Ba2CdCaSe4 (P2/m)

Ba2CdCaSe4 was built from Ba2SrCaSe4 (P2/m) by replacing Sr by Cd.

How was it computed?
The geometry is from r2SCAN (our DFT code, 500 eV cutoff) under symmetry constraints. Single-point runs followed with the hybrid HSE06 (our DFT code). Values from PBEsol (our DFT code) and the machine-learned potential SevenNet-l3i5 follow a separate relaxation.

Computing times, on virtual CPUs of a shared AMD EPYC server
Method | k-points | One run
r2SCAN (our DFT code) | 4×6×4 | 64 s on 1 CPU
PBEsol (our DFT code) | 4×6×4 | 44 s on 1 CPU
r2SCAN+D3(BJ) (GPAW) | 4×6×4 | not given
MN15-L (VASP) | 4×6×4 | not given
HISS (our DFT code) | 2×3×2 | 58 s on 1 CPU
HSE06 (our DFT code) | 2×3×2 | 50 s on 1 CPU
SevenNet-l3i5 | n/a | under 1 s on 1 CPU
One run is the wall time to compute the 8-atom cell from scratch, at fixed geometry with those k-points, plus any analysis of its bands, orbitals and charges, which differs between methods.

Where are the atoms?
The crystal is monoclinic (P2/m). Its primitive cell in fractional coordinates:
a, b, c = 7.676, 4.398, 7.619 Å; α, β, γ = 90°, 110.07°, 90°
Ca 0.5 0 0.5
Se 0.2324 0 0.7136
Se 0.7676 0 0.2864
Se 0.2598 0.5 0.2777
Se 0.7402 0.5 0.7223
Cd 0 0.5 0.5
Ba 0 0 0
Ba 0.5 0.5 0

Ba has 6 Se at 3.22 to 3.28 Å; Ca has 6 Se at 2.99 to 3.03 Å; Cd has 6 Se at 2.95 to 3.03 Å.

What does the calculation predict?
Property | r2SCAN | HSE06 | PBEsol | SevenNet-l3i5
Band gap (eV) | 1.92 | 2.29 | 1.36 | n/a
Formation energy (eV/atom) | −1.870 | n/a | −1.605 | −1.615
Volume per atom (Å³) | 30.20 | n/a | 29.04 | 30.58
Mean static permittivity | 21.7 | n/a | 21.3 | n/a
Bulk modulus (GPa) | n/a | n/a | 48 | 42
Harmonic-mean electron mass (m_e) | 0.212 | n/a | 0.171 | n/a
Harmonic-mean hole mass (m_e) | 0.49 | n/a | 0.39 | n/a
Long-wavelength refractive index | 2.42 | n/a | 2.63 | n/a

In r2SCAN the gap is direct; the valence edge is mainly Se p; the conduction edge is mainly Cd s and Ba s.

What is known of its stability?
At 0 K, r2SCAN finds no imaginary vibration at the zone centre.